Relaxed structures: MgSnSi2O6

Films of MgSnSi2O6 with (001) faces were cut to different thicknesses. Each has the bulk's composition, and bare surfaces. Indices refer to the conventional cell of the ordered crystal (C2/c). The in-plane lattice was held at the bulk's, and all atoms relaxed.

MgSnSi2O6 (C2/c), relaxed in HSE06:
{"group": "C2/c", "cell": {"a": 10.687, "b": 9.734, "c": 5.449, "beta": 109.59}, "sites": [["Mg", "4e", 0, 0.2114, 0.75], ["O", "8f", 0.0925, 0.1835, 0.1198], ["O", "8f", 0.1403, 0.3135, 0.6731], ["O", "8f", 0.2226, 0.0094, 0.9518], ["Si", "8f", 0.2284, 0.0941, 0.2178], ["Sn", "4e", 0, 0.3497, 0.25]]}

MgSnSi2O6 (C2/c), relaxed in PBEsol:
{"group": "C2/c", "cell": {"a": 10.723, "b": 9.621, "c": 5.457, "beta": 109.43}, "sites": [["Mg", "4e", 0, 0.2063, 0.75], ["O", "8f", 0.0928, 0.1846, 0.1217], ["O", "8f", 0.1389, 0.3102, 0.6685], ["O", "8f", 0.2243, 0.0116, 0.9516], ["Si", "8f", 0.23, 0.0959, 0.2199], ["Sn", "4e", 0, 0.3542, 0.25]]}

The (001) surface of MgSnSi2O6 (C2/c), 5.1 Å film, relaxed in HSE06:
20
Lattice="7.2281 0.0557 0 -0.7253 7.1918 0 0 0 17.6476" pbc="T T F"
Sn 1.019 2.637 6.743
O 4.494 4.763 6.692
O 1.123 0.694 7.291
O 3.792 2.213 7.624
Si 4.851 3.503 7.565
O 6.363 2.996 7.817
Mg 3.892 5.89 8.167
O -0.418 5.65 8.54
Si 0.63 6.949 8.535
O 1.647 3.16 8.828
O 2.162 6.504 8.82
Si 3.179 2.715 9.112
O 4.227 4.014 9.107
Mg -0.083 3.774 9.48
O 4.674 6.724 9.831
O 0.742 0.259 10.023
Si 6.187 6.217 10.083
O 3.412 1.778 10.357
Sn 2.791 7.027 10.904
O 6.544 4.957 10.955

The (001) surface of MgSnSi2O6 (C2/c), 5.1 Å film, relaxed in PBEsol:
20
Lattice="7.2032 0.0001 0 -0.7779 7.161 0 0 0 17.6476" pbc="T T F"
O 4.431 4.698 6.664
Sn 1.059 2.655 6.765
O 1.098 0.677 7.237
Si 4.809 3.441 7.55
O 3.723 2.155 7.637
O 6.325 2.906 7.792
Mg 3.875 5.846 8.156
O -0.509 5.618 8.526
Si 0.571 6.909 8.496
O 2.111 6.442 8.764
O 1.612 3.144 8.883
O 4.231 3.968 9.122
Si 3.152 2.677 9.151
Mg -0.152 3.74 9.492
O 4.601 6.68 9.856
O 0.778 0.271 10.011
Si 6.116 6.146 10.098
O 3.403 1.749 10.41
Sn 2.663 6.931 10.883
O 6.495 4.888 10.983

The (001) surface of MgSnSi2O6 (C2/c), 5.1 Å film, relaxed in r2SCAN:
20
Lattice="7.1943 0.0104 0 -0.7667 7.1533 0 0 0 17.6476" pbc="T T F"
O 4.45 4.693 6.675
Sn 1.019 2.651 6.763
O 1.101 0.69 7.267
O 3.732 2.161 7.642
Si 4.806 3.44 7.561
O 6.312 2.912 7.817
Mg 3.867 5.849 8.143
O -0.475 5.61 8.535
Si 0.586 6.904 8.506
O 2.118 6.445 8.778
O 1.614 3.138 8.87
Si 3.146 2.679 9.141
O 4.207 3.973 9.113
Mg -0.136 3.734 9.505
O 4.614 6.682 9.83
O 0.766 0.269 10.005
Si 6.12 6.153 10.086
O 3.398 1.739 10.381
Sn 2.712 6.931 10.884
O 6.476 4.9 10.972

The (001) surface of MgSnSi2O6 (C2/c), 10.3 Å film, relaxed in HSE06:
40
Lattice="7.2281 0.0557 0 -0.7253 7.1918 0 0 0 22.7937" pbc="T T F"
Sn 1.822 3.818 6.527
O 4.992 1.732 6.785
O 1.599 1.866 6.912
O 3.737 4.062 7.303
Mg 4.778 0.1 7.615
Si 4.982 3.054 7.659
O 6.404 3.751 7.923
O 2.228 7.171 8.238
Si 1.763 1.07 8.277
O 0.396 0.306 8.728
O 4.638 6.539 9.309
O 4.719 2.538 9.354
O 2.092 2.17 9.494
Mg 6.53 3.548 9.832
Si 6.12 6.763 9.917
Sn 2.699 5.898 10.053
Si 3.483 2.13 10.359
O -0.493 5.319 10.407
O 3.581 0.669 11.057
O 6.876 0.531 11.236
O 3.54 3.206 11.558
O 6.835 3.067 11.737
Si 6.933 1.606 12.434
O 2.955 5.554 12.387
Sn -0.236 4.974 12.741
Si 3.571 4.165 12.877
Mg 3.886 0.189 12.961
O 1.096 1.511 13.3
O 5.697 1.198 13.44
O 5.053 4.389 13.484
O 2.792 3.375 14.066
Si 1.425 2.611 14.517
O 0.234 3.701 14.555
O 3.286 7.177 14.871
Si 5.434 0.683 15.134
Mg 5.638 3.636 15.179
O 5.954 6.867 15.49
O 1.589 1.815 15.882
O 5.424 2.005 16.008
Sn 0.64 7.055 16.267

The (001) surface of MgSnSi2O6 (C2/c), 10.3 Å film, relaxed in PBEsol:
40
Lattice="7.2032 0.0001 0 -0.7779 7.161 0 0 0 22.7937" pbc="T T F"
Sn 1.748 3.844 6.685
O 4.965 1.669 6.793
O 1.608 1.834 6.851
O 3.761 4.063 7.332
Mg 4.783 0.017 7.625
Si 4.986 3.003 7.663
O 6.449 3.668 7.917
Si 1.751 1.045 8.232
O 2.151 7.083 8.234
O 0.347 0.323 8.681
O 4.565 6.407 9.338
O 2.07 2.174 9.449
O 4.733 2.492 9.372
Mg 6.567 3.458 9.841
Si 6.06 6.674 9.913
Sn 2.594 5.787 10.047
Si 3.457 2.089 10.342
O -0.426 5.313 10.391
O 3.514 0.615 11.037
O 6.863 0.479 11.236
O 3.49 3.159 11.558
O 6.838 3.022 11.757
O 2.798 5.486 12.403
Si 6.896 1.549 12.452
Sn -0.223 5.011 12.747
Si 3.514 4.125 12.881
Mg 3.785 0.18 12.953
O 1.079 1.464 13.345
O 5.619 1.145 13.422
O 5.009 4.392 13.456
O 2.802 3.315 14.113
Si 1.398 2.593 14.562
O 0.22 3.715 14.56
O 3.125 7.131 14.876
Si 5.367 0.635 15.131
Mg 5.57 3.621 15.169
O 5.813 6.736 15.462
O 1.541 1.804 15.943
O 5.388 1.969 16
Sn 0.623 6.955 16.109

The (001) surface of MgSnSi2O6 (C2/c), 10.3 Å film, relaxed in r2SCAN:
40
Lattice="7.1943 0.0104 0 -0.7667 7.1533 0 0 0 22.7937" pbc="T T F"
Sn 1.764 3.827 6.606
O 4.956 1.681 6.808
O 1.574 1.85 6.897
O 3.73 4.043 7.327
Mg 4.746 0.017 7.59
Si 4.962 3.008 7.676
O 6.405 3.684 7.935
O 2.15 7.101 8.229
Si 1.73 1.042 8.257
O 0.357 0.278 8.701
O 4.532 6.451 9.32
O 4.694 2.503 9.372
O 2.05 2.152 9.479
Mg 6.531 3.464 9.85
Si 6.016 6.681 9.919
Sn 2.607 5.809 10.05
Si 3.44 2.089 10.352
O 6.625 5.299 10.442
O 3.51 0.617 11.031
O 6.838 0.522 11.21
O 3.506 3.127 11.584
O 6.835 3.032 11.762
Si 6.905 1.56 12.441
O 2.953 5.504 12.352
Sn -0.223 4.983 12.744
Mg 3.814 0.186 12.944
Si 3.562 4.122 12.874
O 1.1 1.487 13.315
O 5.651 1.146 13.422
O 5.046 4.352 13.474
O 2.793 3.361 14.092
Si 1.421 2.596 14.537
O 0.234 3.691 14.565
O 3.173 7.118 14.859
Si 5.383 0.642 15.117
Mg 5.599 3.632 15.204
O 5.848 6.759 15.467
O 1.577 1.788 15.897
O 5.389 1.968 15.986
Sn 0.62 6.965 16.188
